Relaxed structures: NaLiIn2Te4

Shear strain was applied to NaLiIn2Te4 between [001] and [100]. The strain is the decrease of the right angle between them, in hundredths of a radian. Only the atoms relaxed in the strained cells.

NaLiIn2Te4 (I-4), relaxed in r2SCAN (our DFT code):
{"group": "I-4", "cell": {"a": 6.808, "c": 12.455}, "sites": [["In", "2b", 0, 0, 0.5], ["In", "2c", 0, 0.5, 0.25], ["Li", "2d", 0, 0.5, 0.75], ["Na", "2a", 0, 0, 0], ["Te", "8g", 0.2347, 0.2369, 0.3681]]}

NaLiIn2Te4 (I-4), relaxed in PBEsol+D3(BJ) (SIESTA):
{"group": "I-4", "cell": {"a": 6.677, "c": 12.222}, "sites": [["In", "2b", 0, 0, 0.5], ["In", "2c", 0, 0.5, 0.25], ["Li", "2d", 0, 0.5, 0.75], ["Na", "2a", 0, 0, 0], ["Te", "8g", 0.2358, 0.7564, 0.6324]]}

NaLiIn2Te4 (I-4), +1.5% shear strain between [001] and [100], relaxed in r2SCAN (our DFT code):
8
Lattice="6.2011 -3.3578 3.4043 6.2524 3.4508 -3.4043 -6.2011 3.3578 3.4043" pbc="T T T"
Te 7.876 1.679 -1.584
Li 3.139 3.441 -0.004
Te 7.863 -1.548 1.611
Te 4.576 1.626 1.618
Te -1.61 1.788 1.796
In 3.113 0.017 3.408
In 0.026 3.407 3.4
Na 6.252 3.441 3.372

NaLiIn2Te4 (I-4), +1.5% shear strain between [001] and [100], relaxed in PBEsol (our DFT code):
8
Lattice="6.1357 -3.336 3.3822 6.1864 3.4284 -3.3822 -6.1357 3.336 3.3822" pbc="T T T"
Te 7.805 1.658 -1.583
Li 3.106 3.423 -0.006
Te 7.793 -1.526 1.614
Te 4.511 1.625 1.596
Te -1.601 1.764 1.793
Na 6.186 3.415 3.346
In 3.08 0.017 3.389
In 0.025 3.384 3.379

NaLiIn2Te4 (I-4), +1.5% shear strain between [001] and [100], relaxed in PBEsol+D3(BJ) (SIESTA):
8
Lattice="6.0849 -3.2933 3.3389 6.1352 3.3845 -3.3389 -6.0849 3.2933 3.3389" pbc="T T T"
Li 3.08 3.397 0.004
Te 7.731 -1.5 1.648
Te 4.468 1.642 1.574
Te 1.641 4.943 1.736
Te -1.571 1.681 1.763
In 0.024 3.335 3.335
Na 6.137 3.365 3.278
In 3.056 0.014 3.357

NaLiIn2Te4 (I-4), +3% shear strain between [001] and [100], relaxed in r2SCAN (our DFT code):
8
Lattice="6.1755 -3.3113 3.4043 6.278 3.4973 -3.4043 -6.1755 3.3113 3.4043" pbc="T T T"
Te 7.883 1.744 -1.571
Li 3.165 3.477 -0.008
Te 7.855 -1.483 1.624
Te 4.57 1.654 1.624
Te -1.576 1.769 1.802
Na 6.278 3.477 3.341
In 3.113 0.033 3.412
In 0.051 3.41 3.395

NaLiIn2Te4 (I-4), +3% shear strain between [001] and [100], relaxed in PBEsol (our DFT code):
8
Lattice="6.1104 -3.2898 3.3822 6.2118 3.4746 -3.3822 -6.1104 3.2898 3.3822" pbc="T T T"
Te 7.808 1.727 -1.564
Li 3.132 3.47 -0.009
Te 7.788 -1.459 1.633
Te 4.497 1.65 1.597
Te -1.56 1.741 1.794
Na 6.212 3.443 3.304
In 3.081 0.034 3.397
In 0.051 3.383 3.376

NaLiIn2Te4 (I-4), +3% shear strain between [001] and [100], relaxed in PBEsol+D3(BJ) (SIESTA):
8
Lattice="6.0598 -3.2476 3.3389 6.1604 3.4301 -3.3389 -6.0598 3.2476 3.3389" pbc="T T T"
Te 7.714 1.737 -1.564
Li 3.107 3.487 0.014
Te 4.429 1.648 1.554
Te 7.737 -1.418 1.69
Te -1.508 1.641 1.743
Na 6.164 3.363 3.197
In 0.051 3.317 3.334
In 3.058 0.038 3.388

NaLiIn2Te4 (I-4), +4.5% shear strain between [001] and [100], relaxed in r2SCAN (our DFT code):
8
Lattice="6.1498 -3.2648 3.4043 6.3036 3.5439 -3.4043 -6.1498 3.2648 3.4043" pbc="T T T"
Te 7.89 1.81 -1.558
Li 3.191 3.514 -0.013
Te 7.847 -1.419 1.637
Te 4.563 1.683 1.63
Te -1.543 1.751 1.807
Na 6.304 3.514 3.31
In 3.114 0.05 3.415
In 0.077 3.412 3.39

NaLiIn2Te4 (I-4), +4.5% shear strain between [001] and [100], relaxed in PBEsol (our DFT code):
8
Lattice="6.085 -3.2436 3.3822 6.2372 3.5208 -3.3822 -6.085 3.2436 3.3822" pbc="T T T"
Te 7.812 1.795 -1.548
Li 3.157 3.513 -0.013
Te 4.485 1.676 1.6
Te 7.781 -1.393 1.65
Te -1.522 1.72 1.796
Na 6.238 3.475 3.266
In 3.081 0.051 3.405
In 0.076 3.384 3.373

NaLiIn2Te4 (I-4), +4.5% shear strain between [001] and [100], relaxed in PBEsol+D3(BJ) (SIESTA):
8
Lattice="6.0346 -3.202 3.3389 6.1855 3.4757 -3.3389 -6.0346 3.202 3.3389" pbc="T T T"
Te 7.705 1.818 -1.536
Li 3.136 3.554 0.019
Te 4.404 1.661 1.548
Te 7.736 -1.345 1.72
Te -1.456 1.608 1.734
Na 6.189 3.381 3.131
In 0.078 3.307 3.331
In 3.06 0.056 3.409
